CsCaBiBr6 (P312)

The starting structure is a calculated one from the Alexandria database (agm005070403).

Structure relaxed by r2SCAN in our DFT code. Also run on that structure: the hybrid HSE06 (VASP). Relaxed separately: PBEsol (our DFT code).

Computing times, on virtual CPUs of a shared AMD EPYC server
Method | k-points | One run
r2SCAN (our DFT code) | 4×4×3 | 44 s on 1 CPU
PBEsol (our DFT code) | 4×4×3 | 26 s on 1 CPU
MS2 (GPAW) | 4×4×3 | not given
TASK (GPAW) | 4×4×3 | not given
TPSSh (VASP) | 2×2×2 | not given
HSE06 (VASP) | 2×2×2 | not given
HSE06+BSE (VASP) | 4×4×3 | not given
One run is the wall time to compute the 9-atom cell from scratch, at fixed geometry with those k-points, plus any analysis of its bands, orbitals and charges, which differs between methods. The time of a method with +BSE in its name includes its semilocal bands and screening, but not the run whose gap it borrows.

Spin-orbit coupling is left out of the properties listed below, though the crystal holds Bi. The formation energy's elemental references include the Br2 molecule.

Band gap (eV): r2SCAN gives 4.01, HSE06 gives 4.49, PBEsol gives 3.55
Formation energy (eV/atom): r2SCAN gives −1.747, PBEsol gives −1.584
Volume per atom (Å³): r2SCAN gives 43.37, PBEsol gives 41.83
Bulk modulus (GPa): PBEsol gives 10
Harmonic-mean electron mass (m_e): r2SCAN gives 1.177, PBEsol gives 1.032
Mean electronic permittivity: r2SCAN gives 2.96, PBEsol gives 3.21

In r2SCAN the gap is nearly direct; the valence edge is mainly Br p; the conduction edge is mainly Bi p and Br p. TASK in the program GPAW disagrees on the harmonic-mean electron mass, giving 1.946 m_e. BLYP in the program Quantum ESPRESSO disagrees on the volume per atom, giving 47.90 Å³. Excitons were added by the Bethe-Salpeter equation (HSE06+BSE, in VASP), on PBEsol bands moved rigidly to the gap of HSE06. In tests, such excitons' binding energies lay up to 35% above those of published calculations. The ions are held still. In a polar crystal their screening weakens the real binding, at times severalfold if it is well under 1 eV. The equation's k-mesh and limited bands can put its refractive index 5% off, or 10% near the absorption edge. HSE06's gap is often 1 to 3 eV too narrow in a wide-gap crystal, and about 1 eV in a thin film, which puts the excitons too low by as much, and an index up to 15% too high. In HSE06+BSE, the lowest direct exciton's binding energy is 1.18 eV, the lowest bright exciton's energy is 3.33 eV and the mean refractive index at 589 nm is 2.07. The binding energy counts from the smallest direct gap, and that exciton is bright.

At 0 K, r2SCAN finds a vibration that is very soft or unstable.

The crystal is trigonal (P312). Its primitive cell in extended XYZ format, in Å:
9
Lattice="7.4809 0 0 -3.7405 6.4787 0 0 0 8.0534" pbc="T T T"
Ca 0 4.319 4.027
Br 2.78 0.015 5.689
Br 6.078 2.4 5.689
Br 2.363 4.063 5.689
Br 5.118 4.063 2.364
Br 4.701 0.015 2.364
Br 1.403 2.4 2.364
Cs 0 0 0
Bi 3.74 2.16 4.027

Cs has 6 Br at 3.65 Å; Ca has 6 Br at 2.90 Å; Bi has 6 Br at 2.88 Å.